Computed properties of FeCoPt (Pnma)

FeCoPt was modelled from FeCoNi (Pnma) by replacing Ni by Pt.

How was it computed?
Our DFT code relaxed the cell in PBEsol, with our DFT code's soft PAW datasets, plane waves to 420 eV, Gaussian smearing of 0.1 eV. That geometry also served for MS1 (VASP). A copy was also relaxed with the machine-learned potential PET-OMat-S.

Computing times, on virtual CPUs of a shared AMD EPYC server
Method | k-points | One run
PBEsol (our DFT code) | 8×8×5 | 78 s on 2 CPUs
MS1 (VASP) | 8×8×5 | not given
r2SCAN (our DFT code) | 8×8×5 | 82 s on 2 CPUs
PET-OMat-S | n/a | under 1 s on 1 CPU
PBEsol+DMFT (w2dynamics) | 8×8×4 | not given
One run is the wall time to compute the 12-atom cell from scratch, at fixed geometry with those k-points, plus any analysis of its bands, orbitals and charges, which differs between methods. DMFT's k-points and times are for primitive cells, which can have fewer atoms, and one run covers its bands and all the iterations of its loop.

MS1 is a meta-GGA “made simple”, with one fitted parameter. Bulk FeCoPt was computed with parallel spins. At its relaxed geometry under PBEsol, the lower of two antiparallel starts ends within 15 meV per magnetic atom, so the true order is left open.

Where are the atoms?
The crystal is orthorhombic (Pnma). Its primitive cell in POSCAR format:
FeCoPt
1.0
4.4793 0 0
0 4.2079 0
0 0 7.9097
Fe Co Pt
4 4 4
Direct
0.669 0.25 0.6679
0.331 0.75 0.3321
0.831 0.75 0.1679
0.169 0.25 0.8321
0.6711 0.25 0.3236
0.3289 0.75 0.6764
0.8289 0.75 0.8236
0.1711 0.25 0.1764
0.6809 0.25 0.9979
0.3191 0.75 0.0021
0.8191 0.75 0.4979
0.1809 0.25 0.5021

What does the calculation predict?
Method | Formation energy (eV/atom) | Spin moment per atom (μB) | Volume per atom (Å³) | Bulk modulus (GPa)
PBEsol | −0.061 | 1.57 | 12.42 | 229
PET-OMat-S | −0.102 | n/a | 12.07 | 205
MS1 | n/a | 1.68 | n/a | n/a

It has no band gap in PBEsol, and the states at the Fermi level are mainly Co d and Fe d. The hybrid HSE06 in our DFT code has no result, as it relaxes the crystal to another structure. Dynamical mean-field theory (PBEsol+DMFT in w2dynamics; U = 7.3 eV and J = 0.88 eV on Co d; U = 6.6 eV and J = 0.82 eV on Fe d) describes the paramagnet at 600 K. Such results depend on U and J. The paramagnet is a bad metal, in which d electrons of Fe scatter too strongly to form quasiparticles, so it has no mass enhancement. It has unscreened d moments of up to 2.2 μB.

What is known of its stability?
At 0 K, PBEsol finds no imaginary vibration at the zone centre, though r2SCAN in our DFT code finds a vibration that is very soft or unstable.